Crystal record: K2NaAg3C6 (C2/m)

K2NaAg3C6 was modelled from KAgC2 (P4/mmm) by replacing 33.3% of the K by Rb in an ordered pattern, then replacing Rb by Na.

How was it computed?
HSE06: hybrid DFT (VASP), gave the structure
G0W0@HSE06: many-body GW (VASP), at the HSE06 geometry
r2SCAN: meta-GGA DFT (VASP), relaxed for itself

Computing times, on virtual CPUs of a shared Intel Xeon server
Method | k-points | One run
HSE06 (VASP) | 3×3×2 | 3.9 min on 8 CPUs
r2SCAN (VASP) | 5×5×3 | 4.4 min on 2 CPUs
mBJ (VASP) | 5×5×3 | 4.5 min on 2 CPUs
G0W0@HSE06 (VASP) | 2×2×2 | 36 min on 16 CPUs
evGW@r2SCAN (VASP) | 2×2×2 | 22 min on 16 CPUs
G0W0+BSE (VASP) | 5×5×3 | 41 min on 16 CPUs
One run is the wall time to compute the 12-atom cell from scratch, at fixed geometry with those k-points, plus any analysis of its bands, orbitals and charges, which differs between methods. Semilocal runs correct the energies, forces and stresses of HSE06 (VASP) for a coarse k-mesh, and a single run's time leaves them out. The time of a method with +BSE in its name includes its semilocal bands and screening, but not the run whose gap it borrows.

The G0W0@HSE06 gap is rough, as its basis and k-mesh aren't fully converged. The formation energy's elemental references include diamond-cubic C. The HSE06 k-mesh is coarse, which can put its gap about 0.05 eV off.

What does the calculation predict?
Property | HSE06 | G0W0@HSE06 | r2SCAN
Band gap (eV) | 3.10 | 4.10 | 2.16
Formation energy (eV/atom) | 0.359 | n/a | 0.285
Volume per atom (Å³) | 22.97 | n/a | 22.15
Harmonic-mean electron mass (m_e) | 0.506 | n/a | 0.489
Harmonic-mean hole mass (m_e) | 1.27 | n/a | 1.24

In HSE06 the gap is indirect. evGW@r2SCAN tends to overestimate gaps. The self-consistent evGW@r2SCAN in the program VASP gives a band gap of 4.30 eV. Excitons were added by the Bethe-Salpeter equation (G0W0+BSE, in VASP), on r2SCAN bands moved rigidly to the gap of G0W0@HSE06. In tests, such excitons' binding energies lay 10 to 90% above those of published calculations. The ions are held still. In a polar crystal their screening weakens the real binding, at times severalfold if it is well under 1 eV. The equation's k-mesh and limited bands can put its refractive index 5% off, or 10% near the absorption edge. Too narrow a borrowed gap puts the excitons too low by as much, and an index too high. In G0W0+BSE, the lowest direct exciton's binding energy is 0.74 eV and the mean refractive index at 589 nm is 1.94. The binding energy counts from the smallest direct gap, and that exciton is dark or weak.

What is known of its stability?
At 0 K, the machine-learned potential MACE-MPA-0 finds no imaginary vibration in a supercell of 48 atoms. In HSE06 it is unstable against its elements.

Where are the atoms?
data_K2NaAg3C6
_symmetry_space_group_name_H-M 'C2/m'
_symmetry_Int_Tables_number 12
_cell_length_a 12.062
_cell_length_b 5.948
_cell_length_c 7.915
_cell_angle_alpha 90
_cell_angle_beta 103.85
_cell_angle_gamma 90
loop_
_atom_site_label
_atom_site_fract_x
_atom_site_fract_y
_atom_site_fract_z
C1 0.1936 0 0.2719
C2 0.118 0 0.3535
C3 0.4593 0 0.035
Na1 0 0 0
K1 0.3336 0 0.6615
Ag1 0.3248 0 0.1498
Ag2 0 0 0.5